Relaxed structures: Ir

In pure Ir, one Ir atom in 27 was replaced by Ge or Mo. All runs used one cell of 27 atoms, in which the atoms and the lattice relaxed.

Ir (Fm-3m), relaxed in HSEsol:
{"group": "Fm-3m", "cell": {"a": 3.801}, "sites": [["Ir", "4a", 0, 0, 0]]}

Ge substituting for Ir in Ir (Fm-3m), 1 in 27, relaxed in r2SCAN:
{"group": "Fm-3m", "cell": {"a": 11.534}, "sites": [["Ge", "4a", 0, 0, 0], ["Ir", "24e", 0, 0, 0.3326], ["Ir", "32f", 0.167, 0.167, 0.333], ["Ir", "48h", 0, 0.1662, 0.1662]]}

Ge substituting for Ir in Ir (Fm-3m), 1 in 27, relaxed in PBEsol:
{"group": "Fm-3m", "cell": {"a": 11.493}, "sites": [["Ge", "4a", 0, 0, 0], ["Ir", "24e", 0, 0, 0.3326], ["Ir", "32f", 0.167, 0.167, 0.333], ["Ir", "48h", 0, 0.1664, 0.1664]]}

Ge substituting for Ir in Ir (Fm-3m), 1 in 27, relaxed in r2SCAN+SOC:
{"group": "Fm-3m", "cell": {"a": 11.539}, "sites": [["Ge", "4a", 0, 0, 0], ["Ir", "24e", 0, 0, 0.3324], ["Ir", "32f", 0.1669, 0.1669, 0.3331], ["Ir", "48h", 0, 0.1662, 0.1662]]}

Ge substituting for Ir in Ir (Fm-3m), 1 in 27, relaxed in HSE06:
{"group": "Fm-3m", "cell": {"a": 11.474}, "sites": [["Ge", "4a", 0, 0, 0], ["Ir", "24e", 0, 0, 0.3321], ["Ir", "32f", 0.1671, 0.1671, 0.3329], ["Ir", "48h", 0, 0.1657, 0.1657]]}

Mo substituting for Ir in Ir (Fm-3m), 1 in 27, relaxed in r2SCAN:
{"group": "Fm-3m", "cell": {"a": 11.539}, "sites": [["Ir", "24e", 0, 0, 0.3337], ["Ir", "32f", 0.167, 0.167, 0.333], ["Ir", "48h", 0, 0.1649, 0.1649], ["Mo", "4a", 0, 0, 0]]}

Mo substituting for Ir in Ir (Fm-3m), 1 in 27, relaxed in PBEsol:
{"group": "Fm-3m", "cell": {"a": 11.496}, "sites": [["Ir", "24e", 0, 0, 0.3336], ["Ir", "32f", 0.167, 0.167, 0.333], ["Ir", "48h", 0, 0.1651, 0.1651], ["Mo", "4a", 0, 0, 0]]}

Mo substituting for Ir in Ir (Fm-3m), 1 in 27, relaxed in r2SCAN+SOC:
{"group": "Fm-3m", "cell": {"a": 11.544}, "sites": [["Ir", "24e", 0, 0, 0.3337], ["Ir", "32f", 0.167, 0.167, 0.333], ["Ir", "48h", 0, 0.165, 0.165], ["Mo", "4a", 0, 0, 0]]}

Mo substituting for Ir in Ir (Fm-3m), 1 in 27, relaxed in HSE06:
{"group": "Fm-3m", "cell": {"a": 11.479}, "sites": [["Ir", "24e", 0, 0, 0.3337], ["Ir", "32f", 0.1672, 0.1672, 0.3328], ["Ir", "48h", 0, 0.1645, 0.1645], ["Mo", "4a", 0, 0, 0]]}

Mo substituting for Ir in Ir (Fm-3m), 1 in 27, relaxed in HSEsol:
{"group": "Fm-3m", "cell": {"a": 11.412}, "sites": [["Ir", "24e", 0, 0, 0.3337], ["Ir", "32f", 0.1671, 0.1671, 0.3329], ["Ir", "48h", 0, 0.1646, 0.1646], ["Mo", "4a", 0, 0, 0]]}
